Computed properties of BaSr2CaHf2Ti2O12 (R3m)

This crystal was modelled from BaSr3Zr2Ti2O12 (R3m) by replacing 33.3% of the Sr by Ca in an ordered pattern, then replacing Zr by Hf.

Structure relaxed by r2SCAN in the program VASP. Also run on that structure: the hybrid HSE06 (VASP). Relaxed separately: PBEsol (VASP).

Computing times, on virtual CPUs of a shared Intel Xeon server
Method | k-points | One run
r2SCAN (VASP) | 5×5×5 | not given
r2SCAN (GPAW) | 5×5×5 | 52 min on 8 CPUs
PBEsol (VASP) | 5×5×5 | not given
r2SCAN+rVV10 (VASP) | 5×5×5 | not given
TASK (VASP) | 5×5×5 | not given
DD-RSH-CAM (VASP) | 3×3×3 | not given
HSE06 (VASP) | 3×3×3 | not given
One run is the wall time to compute the 20-atom cell from scratch, at fixed geometry with those k-points, plus any analysis of its bands, orbitals and charges, which differs between methods. One run of DD-RSH-CAM (VASP) leaves out the run for its permittivity.

A machine-learned potential finds that this structure, once disturbed, distorts and gains at least 20 meV per atom. A review of the runs doubts the harmonic-mean electron mass from r2SCAN (VASP) and r2SCAN+rVV10 (VASP), as the result may have an error that comes from the set-up or the analysis.

{"space_group": "R3m (No. 160, hexagonal axes)", "abc_angstrom": [5.676, 5.676, 28.067], "angles": [90, 90, 120], "sites": [["O", "9b", 0.1685, 0.3371, 0.331], ["O", "9b", 0.1671, 0.3342, 0.0858], ["O", "9b", 0.0016, 0.5008, 0.2503], ["O", "9b", 0.3477, 0.1739, 0.1694], ["Ti", "3a", 0, 0, 0.8812], ["Ti", "3a", 0, 0, 0.6287], ["Ca", "3a", 0, 0, 0.7685], ["Sr", "3a", 0, 0, 0.5083], ["Sr", "3a", 0, 0, 0.2534], ["Hf", "3a", 0, 0, 0.3775], ["Hf", "3a", 0, 0, 0.1294], ["Ba", "3a", 0, 0, 0.0018]]}

Method | Band gap (eV) | Formation energy (eV/atom) | Volume per atom (Å³) | Harmonic-mean electron mass (m_e)
r2SCAN | 2.97 | −3.573 | 13.05 | 0.976
HSE06 | 4.05 | n/a | n/a | n/a
PBEsol | 2.55 | −3.352 | 12.92 | 0.950

In r2SCAN the gap is direct; the valence edge is mainly O p; the conduction edge is mainly Ti d. The hybrid DD-RSH-CAM in the program VASP disagrees on the band gap, giving 5.20 eV.

At 0 K, the machine-learned potential MACE-MPA-0 finds it unstable, with imaginary vibration at the zone centre (down to 173i cm⁻¹).